Relaxed structures: CuSnSb

Films of CuSnSb with (11-20) faces were cut to different thicknesses. Each has the bulk's composition, and bare surfaces. Indices refer to the conventional cell of the ordered crystal (P3m1). The in-plane lattice was held at the bulk's, and all atoms relaxed.

CuSnSb (P3m1), relaxed in PBEsol:
{"group": "P3m1", "cell": {"a": 4.074, "c": 4.674}, "sites": [["Cu", "1a", 0, 0, 0.0063], ["Sb", "1c", "2/3", "1/3", 0.7765], ["Sn", "1b", "1/3", "2/3", 0.2808]]}

CuSnSb (P3m1), relaxed in r2SCAN:
{"group": "P3m1", "cell": {"a": 4.134, "c": 4.768}, "sites": [["Cu", "1a", 0, 0, 0.0042], ["Sb", "1c", "2/3", "1/3", 0.7909], ["Sn", "1b", "1/3", "2/3", 0.2686]]}

The (11-20) surface of CuSnSb (P3m1), 4.0 Å film, relaxed in PBEsol:
6
Lattice="4.674 0 0 0 7.0561 0 0 0 15.0189" pbc="T T F"
Sb 0.677 5.293 5.661
Sn 3.016 1.762 7.431
Cu 0.684 0.001 7.509
Cu 0.684 3.529 7.51
Sn 3.016 5.29 7.588
Sb 0.677 1.765 9.358

The (11-20) surface of CuSnSb (P3m1), 4.0 Å film, relaxed in r2SCAN:
6
Lattice="4.7678 0 0 0 7.1596 0 0 0 15.0189" pbc="T T F"
Sb 0.559 5.37 5.687
Cu 0.881 0 7.509
Sn 3.025 1.79 7.472
Cu 0.881 3.58 7.509
Sn 3.025 5.37 7.547
Sb 0.559 1.79 9.332

The (11-20) surface of CuSnSb (P3m1), 6.1 Å film, relaxed in PBEsol:
9
Lattice="4.674 0 0 0 7.0561 0 0 0 17.0378" pbc="T T F"
Sb 1.037 6.028 6.031
Sn 3.474 0.86 6.778
Cu 0.144 4.029 7.283
Sb 1.094 2 8.519
Sn 2.536 5.012 8.519
Cu 0.189 6.434 8.519
Cu 0.144 4.029 9.755
Sn 3.474 0.86 10.26
Sb 1.037 6.028 11.007

The (11-20) surface of CuSnSb (P3m1), 6.1 Å film, relaxed in r2SCAN:
9
Lattice="4.7678 0 0 0 7.1596 0 0 0 17.0378" pbc="T T F"
Sb 1.048 6.13 6.009
Sn 3.495 0.808 6.798
Cu 0.245 4.131 7.299
Sb 1.045 2.034 8.519
Sn 2.601 5.113 8.519
Cu 0.17 6.513 8.519
Cu 0.245 4.131 9.739
Sn 3.495 0.808 10.24
Sb 1.048 6.13 11.029

The (11-20) surface of CuSnSb (P3m1), 8.1 Å film, relaxed in PBEsol:
12
Lattice="4.674 0 0 0 7.0561 0 0 0 19.0567" pbc="T T F"
Sb 0.944 5.909 6.546
Sn 3.483 1.096 6.628
Cu 4.591 3.563 6.562
Sb 1.182 2.284 8.356
Sn 3.202 4.814 8.464
Cu 0.026 7.03 8.732
Cu 0.026 3.502 10.324
Sn 3.202 1.286 10.593
Sb 1.182 5.812 10.701
Sn 3.483 4.624 12.429
Cu 4.591 0.035 12.494
Sb 0.944 2.381 12.511

The (11-20) surface of CuSnSb (P3m1), 8.1 Å film, relaxed in r2SCAN:
12
Lattice="4.7678 0 0 0 7.1596 0 0 0 19.0567" pbc="T T F"
Sb 0.89 5.996 6.537
Sn 3.614 1.153 6.633
Cu 4.747 3.613 6.579
Sb 1.179 2.27 8.367
Sn 3.272 4.896 8.383
Cu 4.762 7.13 8.757
Cu 4.762 3.55 10.3
Sn 3.272 1.316 10.673
Sb 1.179 5.85 10.69
Sn 3.614 4.733 12.424
Cu 4.747 0.033 12.478
Sb 0.89 2.416 12.519

The (11-20) surface of CuSnSb (P3m1), 10.1 Å film, relaxed in PBEsol:
15
Lattice="4.674 0 0 0 7.0561 0 0 0 21.0756" pbc="T T F"
Sb 0.708 6.023 5.901
Sn 3.6 1.365 6.515
Cu 0.071 3.833 7.004
Sn 2.618 5.111 7.957
Cu 0.146 6.743 8.348
Sb 1.264 2.076 8.386
Sn 3.639 0.893 10.538
Cu 0.473 3.158 10.538
Sb 0.956 5.624 10.538
Sb 1.264 2.076 12.69
Cu 0.146 6.743 12.728
Sn 2.618 5.111 13.118
Cu 0.071 3.833 14.071
Sn 3.6 1.365 14.561
Sb 0.708 6.023 15.175

The (11-20) surface of CuSnSb (P3m1), 10.1 Å film, relaxed in r2SCAN:
15
Lattice="4.7678 0 0 0 7.1596 0 0 0 21.0756" pbc="T T F"
Sb 0.666 6.045 5.906
Sn 3.73 1.375 6.467
Cu 4.739 3.874 7.012
Sn 2.621 5.228 7.956
Sb 1.295 2.122 8.299
Cu 0.153 6.872 8.342
Sn 3.893 0.983 10.538
Cu 0.68 3.167 10.538
Sb 0.878 5.673 10.538
Cu 0.153 6.872 12.733
Sb 1.295 2.122 12.777
Sn 2.621 5.228 13.119
Cu 4.739 3.874 14.064
Sn 3.73 1.375 14.609
Sb 0.666 6.045 15.17
